PbCd3Se2S2 (C2)

PbCd3Se2S2 was derived from PbCd3Se4 (I-42m; itself made from CdSe by substitution) by replacing 50% of the Se by S in an ordered pattern.

How was it computed?
Structure relaxed by r2SCAN in our DFT code. Also run on that structure: the hybrid HSE06 (VASP). Relaxed separately: PBEsol (our DFT code).

Computing times, on virtual CPUs of a shared AMD EPYC server
Method | k-points | One run
r2SCAN (our DFT code) | 5×5×5 | 2.3 min on 1 CPU
PBEsol (our DFT code) | 5×5×5 | 70 s on 1 CPU
LAK (VASP) | 5×5×5 | not given
MS1 (VASP) | 5×5×5 | not given
HSE06 (VASP) | 3×3×3 | not given
DSH (our DFT code) | 3×3×3 | 1.7 min on 1 CPU
One run is the wall time to compute the 8-atom cell from scratch, at fixed geometry with those k-points, plus any analysis of its bands, orbitals and charges, which differs between methods. One run of DSH (our DFT code) leaves out the run for its permittivity.

Spin-orbit coupling is left out of the properties listed below, though the crystal holds Pb. The formation energy's elemental references include the S8 molecule.

Where are the atoms?
The crystal is monoclinic (C2). Its primitive cell in extended XYZ format, in Å:
8
Lattice="-2.9368 2.8444 6.1135 2.9368 -3.448 6.4182 2.9368 3.448 -6.4182" pbc="T T T"
S 4.438 1.243 1.694
S 1.501 1.602 4.42
Se 1.324 4.628 1.326
Se 1.324 1.665 -1.631
Cd 5.858 0 0
Cd -0.05 2.955 2.951
Cd 2.886 -0.111 3.162
Pb 0.34 -0.302 6.266

What does the calculation predict?
Property | r2SCAN | HSE06 | PBEsol
Band gap (eV) | 1.80 | 2.21 | 1.42
Formation energy (eV/atom) | −0.689 | n/a | −0.508
Volume per atom (Å³) | 28.88 | n/a | 28.18
Mean static permittivity | 11.1 | n/a | 11.7
Bulk modulus (GPa) | n/a | n/a | 35
Harmonic-mean hole mass (m_e) | 1.18 | n/a | 1.13

In r2SCAN the gap is indirect; the valence edge is mainly S p and Se p.

What is known of its stability?
At 0 K, r2SCAN finds no imaginary vibration at the zone centre. Its r2SCAN energy of mixing from PbCd3Se4 and PbCd3S4 in the I-42m structure is −5 meV/atom.